Relaxed structures: GaAl2As2Sb

In GaAl2As2Sb, one Ga atom in 4 (next to 3 As and 1 Sb) was replaced by Zn, Ge or Cd. All runs used one cell of 24 atoms, in which the atoms and the lattice relaxed.

GaAl2As2Sb (P1), relaxed in r2SCAN (our DFT code):
24
Lattice="-2.3836 4.1287 6.7418 2.3831 4.1286 -6.742 -10.7282 2.0649 -0.0011" pbc="T T T"
Ga -8.228 6.193 -6.698
As -4.85 4.13 -4.242
As -8.279 6.193 -4.188
Al -2.534 4.129 -3.435
Al -5.959 6.194 -3.368
Al -9.399 4.129 -3.326
As -6.024 2.065 -0.865
As -6.024 6.194 -0.865
As -9.469 4.129 -0.821
Sb -2.378 4.128 -0.845
As -9.47 8.257 -0.822
Ga -3.701 2.064 -0.04
Al -7.146 4.13 0.001
Ga -10.612 6.193 0.044
Ga -3.701 6.193 -0.04
Al -7.146 8.258 0.001
Sb -3.558 2.065 2.535
As -7.233 4.13 2.5
Sb -3.558 6.193 2.535
As -10.663 6.193 2.554
Al -4.918 4.129 3.307
Al -11.783 4.129 3.416
Al -8.342 6.194 3.374
Sb -4.761 4.128 5.897

GaAl2As2Sb (P1), relaxed in PBEsol (our DFT code):
24
Lattice="-2.3793 4.1219 6.7314 2.3788 4.1218 -6.7315 -10.705 2.0617 0.0003" pbc="T T T"
Ga -8.21 6.183 -6.684
As -4.842 4.123 -4.235
As -8.264 6.183 -4.18
Al -2.527 4.122 -3.433
Al -5.945 6.184 -3.359
Al -9.378 4.122 -3.315
Al -9.378 8.244 -3.315
As -6.011 2.063 -0.862
As -6.011 6.184 -0.862
As -9.455 4.122 -0.815
Sb -2.369 4.121 -0.846
As -9.455 8.244 -0.815
Ga -3.691 2.061 -0.044
Al -7.131 4.123 0.002
Ga -10.589 6.183 0.048
Ga -3.692 6.182 -0.044
Al -7.131 8.245 0.002
Sb -3.545 2.061 2.528
As -7.221 4.123 2.497
Sb -3.546 6.183 2.528
As -10.643 6.183 2.551
Al -4.906 4.122 3.298
Al -8.324 6.184 3.372
Sb -4.748 4.121 5.886

GaAl2As2Sb (P1), relaxed in r2SCAN+SOC (our DFT code):
24
Lattice="-2.3835 4.1283 6.7413 2.3831 4.1282 -6.7415 -10.7282 2.0647 -0.0012" pbc="T T T"
Ga -8.228 6.192 -6.698
As -4.849 4.129 -4.242
As -8.279 6.193 -4.188
Sb -1.175 6.192 -4.206
Al -2.534 4.128 -3.434
Al -5.959 6.193 -3.368
Al -9.399 4.128 -3.326
As -6.024 2.065 -0.865
As -6.024 6.193 -0.865
As -9.469 4.128 -0.822
Sb -2.378 4.128 -0.844
As -9.47 8.257 -0.822
Ga -3.702 2.064 -0.039
Al -7.146 4.129 0.001
Ga -10.612 6.192 0.043
Ga -3.702 6.192 -0.039
Al -7.147 8.257 0.001
As -7.233 4.129 2.5
Sb -3.558 6.192 2.536
As -10.662 6.193 2.554
Al -4.918 4.128 3.307
Al -11.782 4.128 3.415
Al -8.342 6.193 3.374
Sb -4.761 4.128 5.897

GaAl2As2Sb (started in P1), relaxed in HSE06 (our DFT code):
{"group": "Cm", "cell": {"a": 21.483, "b": 4.131, "c": 7.153, "beta": 109.44}, "sites": [["Al", "2a", 0.0071, 0.5, 0.5068], ["Al", "2a", 0.1668, 0, 0.5005], ["Al", "2a", 0.167, 0.5, 0], ["Al", "2a", 0.3255, 0.5, 0.491], ["As", "2a", 0.0451, 0, 0.3789], ["As", "2a", 0.0452, 0.5, 0.8781], ["As", "2a", 0.2042, 0.5, 0.3709], ["As", "2a", 0.2051, 0, 0.8718], ["Ga", "2a", 0.0063, 0, 0.0063], ["Ga", "2a", 0.327, 0, 0.9944], ["Sb", "2a", 0.3754, 0.5, 0.8748], ["Sb", "2a", 0.376, 0, 0.3766]]}

Zn substituting for Ga (next to 3 As and 1 Sb) in GaAl2As2Sb (P1), 1 in 4, relaxed in r2SCAN (our DFT code):
24
Lattice="-2.3569 4.1055 6.6812 2.3544 4.106 -6.6824 -10.7979 2.0561 -0.0698" pbc="T T T"
Zn -8.264 6.162 -6.678
As -4.921 4.111 -4.248
As -8.359 6.16 -4.22
Al -2.618 4.107 -3.444
Al -6.068 6.161 -3.386
Al -9.437 4.137 -3.33
Al -9.438 8.184 -3.333
As -6.094 2.058 -0.901
As -9.54 4.091 -0.87
As -6.06 6.158 -0.892
As -9.542 8.23 -0.87
Sb -2.353 4.103 -0.827
Ga -3.785 2.031 -0.106
Al -7.236 4.121 -0.069
Ga -3.763 6.185 -0.097
Al -7.234 8.2 -0.068
Ga -10.6 6.159 -0.042
As -7.287 4.105 2.426
Sb -3.534 2.061 2.503
As -10.725 6.161 2.465
Sb -3.532 6.153 2.51
Al -4.999 4.107 3.254
Al -8.406 6.161 3.285
Sb -4.668 4.113 5.856

Zn substituting for Ga (next to 3 As and 1 Sb) in GaAl2As2Sb (P1), 1 in 4, relaxed in PBEsol (our DFT code):
24
Lattice="-2.3539 4.0958 6.6694 2.351 4.0912 -6.6676 -10.7771 2.0505 -0.0666" pbc="T T T"
Zn -8.246 6.141 -6.662
As -4.913 4.099 -4.239
As -8.345 6.141 -4.221
Al -2.611 4.093 -3.434
Al -6.059 6.141 -3.375
Al -9.418 4.124 -3.319
Al -9.419 8.158 -3.32
As -6.082 2.052 -0.897
As -9.529 4.072 -0.862
As -6.045 6.141 -0.886
As -9.533 8.212 -0.86
Sb -2.344 4.09 -0.821
Ga -3.777 2.022 -0.104
Al -7.223 4.111 -0.067
Ga -3.751 6.168 -0.093
Al -7.222 8.176 -0.065
Ga -10.582 6.14 -0.039
As -7.278 4.094 2.422
Sb -3.522 2.06 2.499
As -10.709 6.145 2.459
Sb -3.52 6.133 2.508
Al -4.993 4.095 3.256
Al -8.393 6.145 3.282
Sb -4.646 4.104 5.852

Zn substituting for Ga (next to 3 As and 1 Sb) in GaAl2As2Sb (P1), 1 in 4, relaxed in r2SCAN+SOC (our DFT code):
24
Lattice="-2.3765 4.1083 6.7195 2.3742 4.074 -6.6992 -10.8019 2.0484 -0.0343" pbc="T T T"
Zn -8.251 6.12 -6.658
As -4.909 4.088 -4.241
As -8.35 6.13 -4.199
Al -2.608 4.08 -3.43
Al -6.059 6.129 -3.364
Al -9.43 4.113 -3.303
Al -9.431 8.145 -3.294
As -6.093 2.051 -0.886
As -6.06 6.136 -0.866
As -9.543 4.075 -0.84
Sb -2.353 4.089 -0.819
As -9.544 8.202 -0.83
Ga -3.788 2.016 -0.075
Ga -3.767 6.154 -0.057
Al -7.239 4.105 -0.036
Ga -10.606 6.137 0.005
Al -7.237 8.171 -0.024
Sb -3.542 2.065 2.523
As -7.294 4.099 2.461
As -10.735 6.148 2.514
Sb -3.539 6.141 2.541
Al -5.008 4.095 3.299
Al -8.416 6.147 3.335
Sb -4.69 4.115 5.894

Zn substituting for Ga (next to 3 As and 1 Sb) in GaAl2As2Sb (P1), 1 in 4, relaxed in HSE06 (our DFT code):
24
Lattice="-2.3641 4.0991 6.6914 2.3641 4.1006 -6.6923 -10.8322 2.0499 -0.0684" pbc="T T T"
Zn -8.284 6.152 -6.685
As -4.934 4.103 -4.256
As -8.384 6.149 -4.221
Al -2.629 4.1 -3.447
Al -6.088 6.149 -3.388
Al -9.463 4.13 -3.33
Al -9.463 8.169 -3.332
As -6.116 2.053 -0.903
As -9.566 4.086 -0.875
As -6.078 6.146 -0.894
As -9.565 8.213 -0.874
Sb -2.351 4.096 -0.832
Ga -3.804 2.029 -0.102
Al -7.261 4.114 -0.07
Ga -3.778 6.173 -0.092
Al -7.255 8.185 -0.068
Ga -10.624 6.148 -0.04
As -7.312 4.096 2.427
Sb -3.541 2.058 2.512
As -10.76 6.15 2.469
Sb -3.538 6.141 2.519
Al -5.022 4.1 3.26
Al -8.435 6.15 3.291
Sb -4.687 4.106 5.858

Ge substituting for Ga (next to 3 As and 1 Sb) in GaAl2As2Sb (P1), 1 in 4, relaxed in r2SCAN (our DFT code):
24
Lattice="-2.3994 4.1548 6.7768 2.3937 4.1406 -6.7701 -10.7456 2.0812 0.0159" pbc="T T T"
Ge -8.204 6.208 -6.696
As -4.865 4.151 -4.256
As -8.305 6.233 -4.119
Al -2.544 4.149 -3.447
Al -5.964 6.225 -3.353
Al -9.413 4.149 -3.321
As -6.043 2.075 -0.864
As -9.464 4.192 -0.828
Sb -2.382 4.151 -0.849
As -6.022 6.22 -0.845
As -9.467 8.247 -0.846
Ga -3.714 2.089 -0.032
Al -7.153 4.153 0.014
Ga -3.699 6.213 -0.014
Al -7.154 8.29 0.011
Ga -10.636 6.224 0.054
As -7.257 4.155 2.523
Sb -3.578 2.082 2.55
As -10.692 6.236 2.575
Sb -3.573 6.232 2.566
Al -4.934 4.156 3.328
Al -11.813 4.166 3.44
Al -8.369 6.23 3.401
Sb -4.803 4.162 5.931

Ge substituting for Ga (next to 3 As and 1 Sb) in GaAl2As2Sb (P1), 1 in 4, relaxed in PBEsol (our DFT code):
24
Lattice="-2.3918 4.1342 6.762 2.3938 4.14 -6.7649 -10.7223 2.0661 0.015" pbc="T T T"
As -4.855 4.136 -4.254
Sb -1.172 6.206 -4.217
As -8.286 6.206 -4.138
Al -2.539 4.141 -3.442
Al -5.947 6.203 -3.358
Al -9.391 4.125 -3.324
As -6.022 2.06 -0.863
Sb -2.37 4.132 -0.85
As -6.006 6.201 -0.854
As -9.435 4.181 -0.836
As -9.453 8.236 -0.836
Ga -3.699 2.079 -0.03
Al -7.126 4.134 0.007
Ga -3.686 6.19 -0.023
Al -7.134 8.268 0.004
Ge -10.576 2.076 0.062
Ga -10.61 6.206 0.061
As -7.244 4.131 2.513
As -10.669 6.199 2.57
Sb -3.56 6.211 2.554
Al -4.92 4.138 3.315
Al -11.79 4.147 3.442
Al -8.348 6.2 3.394
Sb -4.782 4.135 5.916

Ge substituting for Ga (next to 3 As and 1 Sb) in GaAl2As2Sb (P1), 1 in 4, relaxed in SCAN+rVV10 (VASP):
24
Lattice="-2.3918 4.1377 6.7522 2.3865 4.1279 -6.7481 -10.7131 2.0734 0.0149" pbc="T T T"
Ge -8.171 6.197 -6.675
As -4.853 4.138 -4.247
As -8.278 6.212 -4.111
Al -2.541 4.137 -3.435
Al -9.378 4.133 -3.313
Al -5.943 6.204 -3.347
As -6.03 2.066 -0.866
Sb -2.387 4.133 -0.843
As -9.43 4.182 -0.83
As -5.999 6.2 -0.846
As -9.446 8.221 -0.844
Ga -3.707 2.071 -0.031
Al -7.126 4.14 0.01
Ga -10.619 6.201 0.046
Ga -3.683 6.193 -0.002
Al -7.138 8.259 0.003
Sb -3.564 2.071 2.541
As -7.234 4.14 2.51
As -10.66 6.211 2.56
Sb -3.559 6.209 2.567
Al -4.92 4.137 3.319
Al -11.774 4.152 3.428
Al -8.344 6.207 3.383
Sb -4.776 4.142 5.916

Ge substituting for Ga (next to 3 As and 1 Sb) in GaAl2As2Sb (P1), 1 in 4, relaxed in r2SCAN+SOC (our DFT code):
24
Lattice="-2.3989 4.1538 6.7759 2.3934 4.1398 -6.7693 -10.7449 2.0805 0.0155" pbc="T T T"
Ge -8.203 6.207 -6.695
As -4.864 4.151 -4.256
As -8.305 6.231 -4.118
Al -2.543 4.148 -3.447
Al -5.964 6.223 -3.352
Al -9.413 4.148 -3.32
As -6.044 2.075 -0.864
Sb -2.382 4.15 -0.849
As -9.463 4.192 -0.828
As -6.02 6.219 -0.845
As -9.466 8.245 -0.846
Ga -3.714 2.088 -0.032
Al -7.152 4.153 0.013
Ga -3.697 6.212 -0.014
Al -7.154 8.288 0.01
Ga -10.635 6.223 0.053
Sb -3.577 2.081 2.55
As -7.257 4.154 2.522
As -10.692 6.234 2.574
Sb -3.573 6.23 2.566
Al -4.934 4.155 3.327
Al -11.812 4.165 3.44
Al -8.369 6.229 3.4
Sb -4.802 4.161 5.929

Ge substituting for Ga (next to 3 As and 1 Sb) in GaAl2As2Sb (P1), 1 in 4, relaxed in HSE06 (our DFT code):
24
Lattice="-2.3964 4.1536 6.7807 2.3949 4.1517 -6.78 -10.7364 2.0783 0.0158" pbc="T T T"
As -4.863 4.155 -4.263
Sb -1.186 6.227 -4.228
As -8.305 6.232 -4.129
Al -2.542 4.153 -3.451
Al -5.96 6.231 -3.36
Al -9.411 4.155 -3.327
As -6.037 2.075 -0.865
Sb -2.382 4.151 -0.854
As -6.005 6.232 -0.851
As -9.458 4.209 -0.841
As -9.466 8.248 -0.847
Ga -3.705 2.082 -0.033
Al -7.142 4.163 0.007
Ga -3.681 6.227 -0.02
Al -7.148 8.296 0.004
Ge -10.559 2.078 0.077
Ga -10.628 6.227 0.055
As -7.251 4.153 2.522
As -10.691 6.231 2.58
Sb -3.574 6.234 2.564
Al -4.926 4.154 3.331
Al -11.812 4.155 3.448
Al -8.364 6.229 3.401
Sb -4.77 4.159 5.933

Cd substituting for Ga (next to 3 As and 1 Sb) in GaAl2As2Sb (P1), 1 in 4, relaxed in r2SCAN (our DFT code):
24
Lattice="-2.3792 4.1341 6.738 2.3734 4.1239 -6.7338 -10.8594 2.0719 -0.0569" pbc="T T T"
Cd -8.338 6.191 -6.722
As -4.937 4.133 -4.27
As -8.387 6.195 -4.126
Al -2.623 4.127 -3.461
Al -6.074 6.193 -3.376
Al -9.49 4.158 -3.346
Al -9.492 8.234 -3.344
As -6.15 2.081 -0.904
As -9.546 4.202 -0.9
As -6.063 6.186 -0.872
As -9.533 8.195 -0.89
Sb -2.366 4.123 -0.834
Ga -3.842 2.069 -0.091
Al -7.272 4.161 -0.063
Ga -3.78 6.195 -0.068
Ga -10.67 6.196 -0.025
Al -7.246 8.233 -0.049
As -7.345 4.135 2.439
Sb -3.564 2.077 2.524
As -10.787 6.203 2.497
Sb -3.556 6.194 2.541
Al -5.045 4.135 3.251
Al -8.458 6.203 3.322
Sb -4.827 4.155 5.857

Cd substituting for Ga (next to 3 As and 1 Sb) in GaAl2As2Sb (P1), 1 in 4, relaxed in PBEsol (our DFT code):
24
Lattice="-2.3708 4.1233 6.7145 2.3646 4.1187 -6.7138 -10.8308 2.0685 -0.0614" pbc="T T T"
Cd -8.314 6.182 -6.707
As -4.93 4.128 -4.262
As -8.37 6.185 -4.13
Al -2.617 4.122 -3.453
Al -6.06 6.183 -3.368
Al -9.467 4.15 -3.341
Al -9.47 8.221 -3.342
As -6.136 2.078 -0.904
As -9.531 4.185 -0.897
As -6.044 6.175 -0.872
As -9.519 8.186 -0.89
Sb -2.356 4.114 -0.831
Ga -3.83 2.065 -0.096
Al -7.254 4.155 -0.07
Ga -3.761 6.186 -0.072
Al -7.228 8.217 -0.056
Ga -10.644 6.184 -0.034
As -7.331 4.126 2.426
Sb -3.549 2.074 2.514
As -10.762 6.19 2.478
Sb -3.542 6.179 2.532
Al -5.032 4.126 3.239
Al -8.436 6.19 3.307
Sb -4.796 4.146 5.843

Cd substituting for Ga (next to 3 As and 1 Sb) in GaAl2As2Sb (P1), 1 in 4, relaxed in SCAN+rVV10 (VASP):
24
Lattice="-2.376 4.1201 6.7244 2.3694 4.0965 -6.7122 -10.8281 2.0625 -0.0495" pbc="T T T"
Cd -8.311 6.148 -6.697
As -4.925 4.114 -4.257
As -8.359 6.164 -4.114
Al -2.619 4.106 -3.446
Al -6.053 6.165 -3.358
Al -9.456 4.135 -3.329
Al -9.464 8.189 -3.325
As -6.142 2.071 -0.902
As -9.515 4.175 -0.889
As -6.038 6.161 -0.862
As -9.517 8.149 -0.879
Sb -2.365 4.094 -0.824
Ga -3.845 2.045 -0.082
Al -7.246 4.146 -0.054
Ga -10.655 6.154 -0.01
Ga -3.759 6.166 -0.048
Al -7.234 8.191 -0.039
As -7.322 4.123 2.438
Sb -3.551 2.073 2.518
As -10.759 6.175 2.502
Sb -3.54 6.171 2.547
Al -5.029 4.119 3.252
Al -8.434 6.178 3.32
Sb -4.797 4.145 5.853

Cd substituting for Ga (next to 3 As and 1 Sb) in GaAl2As2Sb (P1), 1 in 4, relaxed in r2SCAN+SOC (our DFT code):
24
Lattice="-2.3829 4.1386 6.7515 2.3768 4.1179 -6.7409 -10.8464 2.0719 -0.045" pbc="T T T"
Cd -8.323 6.183 -6.717
As -4.927 4.13 -4.269
As -8.375 6.192 -4.122
Al -2.613 4.123 -3.458
Al -6.062 6.19 -3.37
Al -9.475 4.155 -3.338
Al -9.477 8.229 -3.332
As -6.141 2.081 -0.9
As -9.538 4.2 -0.89
As -6.057 6.185 -0.864
As -9.524 8.195 -0.878
Sb -2.364 4.124 -0.833
Ga -3.833 2.068 -0.08
Al -7.263 4.159 -0.052
Ga -3.774 6.191 -0.053
Ga -10.657 6.196 -0.01
Al -7.237 8.233 -0.034
Sb -3.562 2.079 2.532
As -7.338 4.137 2.451
As -10.778 6.205 2.514
Sb -3.556 6.196 2.552
Al -5.037 4.134 3.266
Al -8.449 6.204 3.339
Sb -4.833 4.159 5.87

Cd substituting for Ga (next to 3 As and 1 Sb) in GaAl2As2Sb (P1), 1 in 4, relaxed in HSE06 (our DFT code):
24
Lattice="-2.3793 4.1268 6.7352 2.3777 4.127 -6.7359 -10.8842 2.0654 -0.0637" pbc="T T T"
Cd -8.357 6.19 -6.731
As -4.949 4.129 -4.278
As -8.408 6.19 -4.14
Al -2.634 4.126 -3.465
Al -6.091 6.189 -3.384
Al -9.507 4.157 -3.349
Al -9.506 8.226 -3.349
As -6.164 2.076 -0.909
As -9.571 4.189 -0.907
As -6.08 6.177 -0.881
As -9.553 8.192 -0.899
Sb -2.361 4.12 -0.839
Ga -3.852 2.069 -0.094
Al -7.292 4.155 -0.073
Ga -3.792 6.191 -0.076
Al -7.261 8.226 -0.06
Ga -10.679 6.19 -0.034
As -7.36 4.126 2.431
Sb -3.565 2.071 2.529
As -10.81 6.193 2.489
Sb -3.556 6.185 2.54
Al -5.059 4.13 3.246
Al -8.475 6.193 3.315
Sb -4.831 4.144 5.85
